Relaxed structures: ZnHfN2

One point defect at a time was put into ZnHfN2: N vacancy; Hf-on-Zn antisite; Zn-on-Hf antisite. The perfect cell has 32 atoms. Its lattice was held, and the atoms relaxed.

A neutral N vacancy in ZnHfN2 (I-42d), 32-atom cell, spin-polarized, relaxed in r2SCAN:
{"group": "C2", "cell": {"a": 9.403, "b": 9.403, "c": 10.803, "beta": 115.8}, "sites": [["Hf", "4c", 0.0605, 0.6964, 0.3794], ["Hf", "4c", 0.0609, 0.9366, 0.8739], ["Hf", "4c", 0.0655, 0.4419, 0.8747], ["Hf", "4c", 0.0657, 0.1866, 0.3764], ["N", "2a", 0, 0.0599, 0], ["N", "2a", 0, 0.5621, 0], ["N", "2b", 0, 0.3085, 0.5], ["N", "4c", 0.1145, 0.3122, 0.2445], ["N", "4c", 0.1209, 0.5677, 0.7451], ["N", "4c", 0.1209, 0.0586, 0.7466], ["N", "4c", 0.1243, 0.8093, 0.2528], ["N", "4c", 0.2441, 0.5653, 0.4953], ["N", "4c", 0.2486, 0.8155, 0.0008], ["Zn", "4c", 0.1842, 0.4378, 0.6218], ["Zn", "4c", 0.1855, 0.9266, 0.6217], ["Zn", "4c", 0.1864, 0.1897, 0.1244], ["Zn", "4c", 0.19, 0.685, 0.1271]]}

A neutral N vacancy in ZnHfN2 (I-42d), 32-atom cell, spin-polarized, relaxed in PBEsol:
{"group": "C2", "cell": {"a": 9.351, "b": 9.351, "c": 10.768, "beta": 115.74}, "sites": [["Hf", "4c", 0.0599, 0.6957, 0.3792], ["Hf", "4c", 0.0607, 0.9365, 0.8739], ["Hf", "4c", 0.0653, 0.4416, 0.8746], ["Hf", "4c", 0.0662, 0.1869, 0.3764], ["N", "2a", 0, 0.0611, 0], ["N", "2a", 0, 0.5627, 0], ["N", "2b", 0, 0.3093, 0.5], ["N", "4c", 0.1172, 0.3129, 0.2454], ["N", "4c", 0.1213, 0.0588, 0.7466], ["N", "4c", 0.1218, 0.5673, 0.7451], ["N", "4c", 0.1249, 0.8087, 0.2527], ["N", "4c", 0.244, 0.5645, 0.4954], ["N", "4c", 0.2487, 0.8146, 0.0009], ["Zn", "4c", 0.1847, 0.4372, 0.6219], ["Zn", "4c", 0.1849, 0.9284, 0.6215], ["Zn", "4c", 0.1868, 0.1897, 0.1244], ["Zn", "4c", 0.1901, 0.6849, 0.127]]}

A neutral Hf-on-Zn antisite in ZnHfN2 (I-42d), 32-atom cell, spin-polarized, relaxed in r2SCAN:
{"group": "I-4", "cell": {"a": 6.649, "c": 19.454}, "sites": [["Hf", "2c", 0, 0.5, 0.25], ["Hf", "4e", 0, 0, 0.2466], ["Hf", "4f", 0, 0.5, 0.0005], ["Hf", "8g", 0.2457, 0.2529, 0.8755], ["N", "8g", 0.0014, 0.2523, 0.562], ["N", "8g", 0.003, 0.2464, 0.3135], ["N", "8g", 0.0031, 0.7482, 0.8132], ["N", "8g", 0.0049, 0.7496, 0.0622], ["Zn", "2a", 0, 0, 0], ["Zn", "2b", 0, 0, 0.5], ["Zn", "2d", 0, 0.5, 0.75], ["Zn", "8g", 0.2461, 0.2476, 0.1232]]}

A neutral Hf-on-Zn antisite in ZnHfN2 (I-42d), 32-atom cell, spin-polarized, relaxed in PBEsol (doubtful):
{"group": "I-4", "cell": {"a": 6.612, "c": 19.4}, "sites": [["Hf", "2c", 0, 0.5, 0.25], ["Hf", "4e", 0, 0, 0.2477], ["Hf", "4f", 0, 0.5, 0.0007], ["Hf", "8g", 0.2443, 0.2538, 0.876], ["N", "8g", 0.0034, 0.249, 0.3139], ["N", "8g", 0.0037, 0.2517, 0.5621], ["N", "8g", 0.0041, 0.7491, 0.8125], ["N", "8g", 0.0045, 0.7508, 0.0624], ["Zn", "2a", 0, 0, 0], ["Zn", "2b", 0, 0, 0.5], ["Zn", "2d", 0, 0.5, 0.75], ["Zn", "8g", 0.245, 0.2473, 0.1231]]}

A neutral Zn-on-Hf antisite in ZnHfN2 (I-42d), 32-atom cell, spin-polarized, relaxed in r2SCAN:
{"group": "I-4", "cell": {"a": 6.649, "c": 19.454}, "sites": [["Hf", "2a", 0, 0, 0], ["Hf", "2b", 0, 0, 0.5], ["Hf", "2c", 0, 0.5, 0.25], ["Hf", "8g", 0.242, 0.256, 0.627], ["N", "8g", 0.0037, 0.7508, 0.5624], ["N", "8g", 0.004, 0.7489, 0.3123], ["N", "8g", 0.006, 0.2513, 0.8117], ["N", "8g", 0.0095, 0.247, 0.0636], ["Zn", "2d", 0, 0.5, 0.75], ["Zn", "4e", 0, 0, 0.249], ["Zn", "4f", 0, 0.5, 0.0012], ["Zn", "8g", 0.2461, 0.7477, 0.1265]]}

A neutral Zn-on-Hf antisite in ZnHfN2 (I-42d), 32-atom cell, spin-polarized, relaxed in PBEsol (doubtful):
{"group": "I-4", "cell": {"a": 6.612, "c": 19.4}, "sites": [["Hf", "2a", 0, 0, 0], ["Hf", "2b", 0, 0, 0.5], ["Hf", "2c", 0, 0.5, 0.25], ["Hf", "8g", 0.2422, 0.2562, 0.6267], ["N", "8g", 0.0035, 0.7499, 0.3124], ["N", "8g", 0.0045, 0.7501, 0.5624], ["N", "8g", 0.0072, 0.2513, 0.8117], ["N", "8g", 0.0092, 0.2482, 0.0632], ["Zn", "2d", 0, 0.5, 0.75], ["Zn", "4e", 0, 0, 0.2495], ["Zn", "4f", 0, 0.5, 0.0011], ["Zn", "8g", 0.2452, 0.7481, 0.1262]]}
